Relaxed structures: BiRuO3

One point defect at a time was put into BiRuO3: Ru vacancy; Bi-on-Ru antisite; Ru-on-Bi antisite. The perfect cell has 30 atoms. Its lattice was held, and the atoms relaxed.

A neutral Bi-on-Ru antisite in BiRuO3 (R3c), 30-atom cell, relaxed in PBEsol (VASP):
30
Lattice="-3.1031 3.8779 -2.8675 -3.1031 3.8779 2.8675 9.693 7.7563 0" pbc="T T T"
O 1.263 5.841 -1.869
O -1.415 2.789 -1.624
O 2.766 10.324 -1.502
O 3.852 5.794 -1.014
O -1.296 5.877 -0.977
O 5.568 10.287 -0.919
O -2.972 7.971 -0.571
O 7.229 8.211 -0.616
O 2.184 7.878 -0.527
Bi 0.513 0.411 0
Ru 2.61 2.089 0
Bi 5.006 4.006 0
Bi -0.046 4.204 0
Ru 2.124 5.94 0
Ru -3.037 6.051 0
Bi 7.613 6.092 0
Bi 4.539 7.873 0
Bi -0.601 8 0
Ru 1.628 9.784 0
Ru 7.235 10.03 0
Bi 4.153 11.805 0
O 2.705 4.038 0.536
O 1.682 11.679 0.501
O -2.527 4.179 0.597
O -0.77 1.982 1.028
O 3.308 9.647 1.001
O 0.683 6.565 1.333
O 3.282 6.506 1.541
O -1.915 6.649 1.548
O 6.235 9.454 1.535

A neutral Ru-on-Bi antisite in BiRuO3 (R3c), 30-atom cell, relaxed in PBEsol (VASP):
30
Lattice="-3.1031 3.8779 -2.8675 -3.1031 3.8779 2.8675 9.693 7.7563 0" pbc="T T T"
O 1.422 5.882 -1.794
O 2.882 10.493 -1.577
O -1.468 2.668 -1.538
O 5.556 10.469 -1.34
O -1.348 5.832 -1.092
O 0.068 10.484 -0.962
O 2.014 8.052 -0.836
O 7.586 7.933 -0.536
O -3.088 8.007 -0.516
Bi 0.208 0.167 0
Ru 2.732 2.186 0
Ru 4.66 3.729 0
Bi -0.269 4.026 0
Ru -3.089 6.01 0
Ru 7.472 5.979 0
Ru 2.401 6.162 0
Bi -0.621 7.985 0
Bi 4.703 8.004 0
Ru 6.999 9.841 0
Ru 1.759 9.889 0
Bi 4.218 11.857 0
O -2.591 4.072 0.5
O 2.761 4.209 0.557
O 1.813 11.828 0.589
O -0.927 1.992 1.038
O 3.52 9.696 0.988
O 0.82 6.634 1.237
O -1.906 6.53 1.608
O 0.973 9.353 1.799
O 6.135 9.745 1.876
